Relaxed structures: Sn3CGe2

Films of Sn3CGe2 with (11-20) faces were cut to different thicknesses. Each has the bulk's composition, and bare surfaces. Indices refer to the conventional cell of the ordered crystal (P3m1). The in-plane lattice was held at the bulk's, and all atoms relaxed.

The (11-20) surface of Sn3CGe2 (P3m1), 4.1 Å film, relaxed in PBE:
12
Lattice="10.2761 0 0 0 7.1509 0 0 0 15.0643" pbc="T T F"
Ge 5.947 0.824 5.903
Ge 2.37 3.523 6.001
Sn 3.55 1.326 7.116
C 9.23 5.79 7.273
Sn 0.035 3.96 7.364
Sn 7.127 6.03 7.411
Sn 0.035 0.384 7.7
Sn 7.127 2.454 7.653
C 9.23 2.215 7.791
Sn 3.55 4.901 7.948
Ge 2.37 7.099 9.064
Ge 5.947 4.399 9.161

The (11-20) surface of Sn3CGe2 (P3m1), 6.2 Å film, relaxed in PBE:
18
Lattice="10.2761 0 0 0 7.1509 0 0 0 17.1286" pbc="T T F"
Ge 2.38 3.727 5.936
Ge 6.375 1.456 5.952
Sn 3.703 1.45 6.672
Sn 9.987 3.69 6.906
Sn 7.103 6.104 6.882
C 9.135 5.645 7.843
Sn 0.098 0.315 8.564
Sn 7.107 1.994 8.564
C 9.36 2.275 8.564
Sn 2.948 4.208 8.564
Ge 5.725 4.464 8.564
Ge 2.725 6.96 8.564
C 9.135 5.645 9.285
Sn 9.987 3.69 10.223
Sn 7.103 6.104 10.246
Sn 3.703 1.45 10.457
Ge 6.375 1.456 11.177
Ge 2.38 3.727 11.192

The (11-20) surface of Sn3CGe2 (P3m1), 8.3 Å film, relaxed in PBE:
24
Lattice="10.2761 0 0 0 7.1509 0 0 0 19.193" pbc="T T F"
Ge 6.302 1.444 5.907
Ge 2.316 3.77 5.88
Sn 3.621 1.527 6.67
Sn 7.196 6.177 6.787
Sn 10.138 3.73 7.163
C 9.216 5.699 7.196
Sn 3.31 4.526 8.368
Sn 7.115 2.155 8.476
Ge 6.007 4.576 8.509
Ge 2.468 7.08 8.488
C 9.352 2.252 8.639
Sn 10.032 7.121 8.619
Sn 10.032 3.545 10.574
C 9.352 5.827 10.554
Ge 6.007 1 10.684
Ge 2.468 3.505 10.705
Sn 7.115 5.731 10.717
Sn 3.31 0.951 10.825
Sn 10.138 0.155 12.03
C 9.216 2.123 11.997
Sn 7.196 2.602 12.406
Sn 3.621 5.102 12.523
Ge 2.316 0.194 13.313
Ge 6.302 5.019 13.286
